Orthorhombic ZrTa3Si2Ge2Te4 from first principles

This crystal was modelled from TaSiTe (P4/nmm) by replacing 25% of the Ta by Zr in an ordered pattern, then replacing 50% of the Si by Ge in an ordered pattern.

How was it computed?
We optimised the atoms and lattice with plane-wave r2SCAN+D3(BJ), keeping the symmetry. For comparison we relaxed it with the hybrid HSE06+D3(BJ) and rVV10.

Computing times, on virtual CPUs of a shared AMD EPYC server
Method | k-points | One run
r2SCAN+D3(BJ) | 6×6×6 | 3 min on 1 CPU
rVV10 | 6×6×6 | 98 s on 1 CPU
r2SCAN | 6×6×6 | 1.8 min on 1 CPU
HSE12s | 6×6×6 | 94 s on 12 CPUs
HSE06+D3(BJ) | 6×6×6 | 79 s on 12 CPUs
One run is the wall time to compute the 12-atom cell from scratch, at fixed geometry with those k-points, plus any analysis of its bands, orbitals and charges, which differs between methods.

HSE06+D3(BJ): In tests on layered crystals, this functional made a layer's own lattice about 1% too small, and put the layers about 3% too close. HSE06+D3(BJ) tends to make a metal's bands too wide and its moments too large, so a GGA is often nearer to measurement. The density of states is a broadened average over interpolated bands, and can be 20% or more from the value at the Fermi level itself.

What does the calculation predict?
Method | Formation energy (eV/atom) | Volume per atom (Å³) | Bulk modulus (GPa) | Density of states within 0.4 eV of E_F (states/eV per atom)
r2SCAN+D3(BJ) | −0.487 | 21.66 | n/a | 0.37
HSE06+D3(BJ) | −0.563 | 20.09 | n/a | 0.32
rVV10 | −0.312 | 22.68 | 53 | 0.42

It has no band gap in r2SCAN+D3(BJ), and the states at the Fermi level are mainly Ta d. It has none in HSE12s or HSE06+D3(BJ) either.

What is known of its stability?
At 0 K, r2SCAN+D3(BJ) finds no imaginary vibration at the zone centre. Its r2SCAN+D3(BJ) energy of mixing from ZrTa3Si4Te4 and ZrTa3Ge4Te4 in the I4mm structure is +5 meV/atom.

Where are the atoms?
The crystal is orthorhombic (Fmm2). Its primitive cell in fractional coordinates:
a, b, c = 5.078, 5.078, 10.701 Å; α, β, γ = 103.73°, 103.73°, 89.98°
Ge 0.9978 0.9978 0.9977
Ge 0.4999 0.4999 0.9977
Si 0.0008 0.4955 0.9963
Si 0.4955 0.0008 0.9963
Te 0.0818 0.0818 0.6635
Te 0.5816 0.5816 0.6633
Te 0.4205 0.9205 0.3409
Te 0.9205 0.4205 0.3409
Zr 0.8529 0.8529 0.2058
Ta 0.3468 0.3468 0.1935
Ta 0.651 0.151 0.8021
Ta 0.151 0.651 0.8021